Relaxed structures: MoB

Films of MoB with (001) faces were cut to different thicknesses. Each has the bulk's composition, and bare surfaces. The in-plane lattice was held at the bulk's, and all atoms relaxed.

The (001) surface of MoB (Cmcm), 6.1 Å film, relaxed in r2SCAN (VASP):
8
Lattice="4.5351 0 0 -1.0938 2.9538 0 0 0 17.606" pbc="T T F"
B -0.12 1.634 6.526
Mo 2.334 2.543 6.607
Mo 1.165 0.431 7.998
B 3.489 1.291 8.036
B -0.048 1.661 9.57
Mo 2.277 2.522 9.608
Mo 1.108 0.41 10.999
B 3.562 1.318 11.08

The (001) surface of MoB (Cmcm), 6.1 Å film, relaxed in LDA (SIESTA):
8
Lattice="4.4954 0.0027 0 -1.0825 2.9231 0 0 0 17.606" pbc="T T F"
B -0.106 1.622 6.54
Mo 2.306 2.515 6.623
Mo 1.153 0.426 8.013
B 3.457 1.28 8.042
B -0.044 1.645 9.564
Mo 2.26 2.498 9.593
Mo 1.107 0.409 10.983
B 3.519 1.303 11.066

The (001) surface of MoB (Cmcm), 7.7 Å film, relaxed in r2SCAN (VASP):
10
Lattice="4.5351 0 0 -1.0938 2.9538 0 0 0 19.1414" pbc="T T F"
B -0.125 1.632 6.529
Mo 2.354 2.55 6.591
Mo 1.169 0.432 7.993
B 3.493 1.293 8.034
B -0.077 1.65 9.571
Mo 2.283 2.524 9.571
Mo 1.169 0.432 11.148
B 3.493 1.293 11.107
B -0.125 1.632 12.613
Mo 2.354 2.55 12.55

The (001) surface of MoB (Cmcm), 7.7 Å film, relaxed in LDA (SIESTA):
10
Lattice="4.4954 0.0027 0 -1.0825 2.9231 0 0 0 19.1414" pbc="T T F"
B -0.11 1.62 6.547
Mo 2.32 2.52 6.619
Mo 1.159 0.428 8.012
B 3.46 1.28 8.047
B -0.066 1.637 9.571
Mo 2.267 2.501 9.571
Mo 1.159 0.428 11.13
B 3.46 1.28 11.094
Mo 2.32 2.52 12.522
B -0.11 1.62 12.594

The (001) surface of MoB (Cmcm), 9.2 Å film, relaxed in r2SCAN (VASP):
12
Lattice="4.5351 0 0 -1.0938 2.9538 0 0 0 20.6767" pbc="T T F"
B -0.139 1.627 6.516
Mo 2.327 2.54 6.593
Mo 1.153 0.426 7.988
B 3.489 1.291 8.024
B -0.067 1.654 9.572
Mo 2.276 2.521 9.555
Mo 1.166 0.431 11.122
B 3.509 1.299 11.105
B -0.047 1.661 12.652
Mo 2.288 2.526 12.689
Mo 1.115 0.412 14.084
B 3.581 1.325 14.16

The (001) surface of MoB (Cmcm), 9.2 Å film, relaxed in LDA (SIESTA):
12
Lattice="4.4954 0.0027 0 -1.0825 2.9231 0 0 0 20.6767" pbc="T T F"
B -0.123 1.616 6.544
Mo 2.297 2.512 6.626
Mo 1.146 0.423 8.015
B 3.457 1.279 8.045
B -0.059 1.639 9.578
Mo 2.258 2.497 9.565
Mo 1.155 0.427 11.111
B 3.472 1.285 11.099
B -0.044 1.645 12.632
Mo 2.268 2.501 12.661
Mo 1.117 0.413 14.051
B 3.536 1.309 14.132

The (001) surface of MoB (Cmcm), 10.7 Å film, relaxed in r2SCAN (VASP):
14
Lattice="4.5351 0 0 -1.0938 2.9538 0 0 0 22.2121" pbc="T T F"
B -0.122 1.633 6.518
Mo 2.342 2.546 6.592
Mo 1.165 0.431 7.993
B 3.5 1.295 8.018
B -0.07 1.653 9.566
Mo 2.29 2.526 9.552
Mo 1.166 0.431 11.106
B 3.495 1.293 11.106
B -0.07 1.653 12.646
Mo 2.29 2.526 12.66
Mo 1.165 0.431 14.219
B 3.5 1.295 14.194
Mo 2.342 2.546 15.62
B -0.122 1.633 15.694

The (001) surface of MoB (Cmcm), 10.7 Å film, relaxed in PBEsol (VASP):
14
Lattice="4.5128 0.0002 0 -1.0883 2.9389 0 0 0 22.2121" pbc="T T F"
B -0.11 1.629 6.54
Mo 2.324 2.53 6.612
Mo 1.159 0.428 8.016
B 3.481 1.288 8.03
B -0.067 1.645 9.574
Mo 2.277 2.513 9.559
Mo 1.161 0.429 11.106
B 3.473 1.285 11.106
B -0.067 1.645 12.638
Mo 2.277 2.513 12.653
Mo 1.159 0.428 14.196
B 3.481 1.288 14.182
Mo 2.324 2.53 15.6
B -0.11 1.629 15.672

The (001) surface of MoB (Cmcm), 10.7 Å film, relaxed in LDA (SIESTA):
14
Lattice="4.4954 0.0027 0 -1.0825 2.9231 0 0 0 22.2121" pbc="T T F"
B -0.106 1.622 6.552
Mo 2.311 2.517 6.63
Mo 1.155 0.427 8.029
B 3.467 1.283 8.045
B -0.063 1.638 9.58
Mo 2.271 2.502 9.566
Mo 1.156 0.427 11.106
B 3.459 1.28 11.106
B -0.063 1.638 12.632
Mo 2.271 2.502 12.646
Mo 1.155 0.427 14.183
B 3.467 1.283 14.167
Mo 2.311 2.517 15.582
B -0.106 1.622 15.66
